Crystal record: W2IrRh3Al2 (I4mm)

This crystal was modelled from WRh2Al (P4/mmm) by replacing 25% of the Rh by Ir in an ordered pattern.

How was it computed?
r2SCAN: meta-GGA DFT (our DFT code), gave the structure
HSE06: hybrid DFT (our DFT code), relaxed for itself
RPA@r2SCAN: random-phase approximation (VASP), at the r2SCAN geometry
PET-MAD-S 1.6: machine-learned potential, relaxed for itself

Computing times, on virtual CPUs of a shared AMD EPYC server
Method | k-points | One run
r2SCAN (our DFT code) | 9×9×9 | 98 s on 1 CPU
HSE06 (our DFT code) | 7×7×7 | 74 s on 6 CPUs
RPA@r2SCAN (VASP) | n/a | not given
PET-MAD-S 1.6 | n/a | under 1 s on 1 CPU
One run is the wall time to compute the 8-atom cell from scratch, at fixed geometry with those k-points, plus any analysis of its bands, orbitals and charges, which differs between methods. The RPA's time for a cell covers about twenty starts of its program, on the primitive cell and several k-meshes, which count as one run.

The RPA's numerical error is about 5 meV per atom in a crystal with a clear gap and 15 in one without, or at times three times that, so it doesn't resolve smaller differences. HSE06 tends to make a metal's bands too wide and its moments too large, so a GGA is often nearer to measurement. The density of states is a broadened average over interpolated bands, and can be 20% or more from the value at the Fermi level itself.

What does the calculation predict?
Property | r2SCAN | HSE06 | RPA@r2SCAN | PET-MAD-S 1.6
Formation energy (eV/atom) | −0.652 | −0.769 | −0.620 | −0.613
Volume per atom (Å³) | 13.95 | 13.79 | n/a | 14.05
Bulk modulus (GPa) | 272 | 283 | n/a | 218
Density of states within 0.4 eV of E_F (states/eV per atom) | 0.32 | 0.20 | n/a | n/a
Shear modulus (GPa) | 161 | 168 | n/a | 128
Debye temperature from elasticity (K) | 470 | 480 | n/a | 420

It has no band gap in r2SCAN, and the states at the Fermi level are mainly W d and Rh d. It has none in HSE06 either.

What is known of its stability?
At 0 K, PBEsol in our DFT code finds no imaginary vibration at the zone centre. Its r2SCAN energy of mixing from WRh2Al and WIr2Al in the P4/mmm structure is −5 meV/atom. In RPA@r2SCAN (VASP), at the r2SCAN geometry, this crystal's energy of mixing from WRh2Al and WIr2Al in the P4/mmm structure is −12.5 meV/atom. Between two structures, the frozen 4f shell of W can add up to 5 meV per atom for each 1% by which their volumes differ.

Where are the atoms?
The crystal is tetragonal, I4mm (No. 107), with a = 3.998 Å, c = 13.970 Å. Its sites are Al 4b (0, 1/2, 0.2507); Ir 2a (0, 0, 0.1327); Rh 2a (0, 0, 0.6358), 2a (0, 0, 0.3650), 2a (0, 0, 0.8649); W 4b (0, 1/2, 0.0001).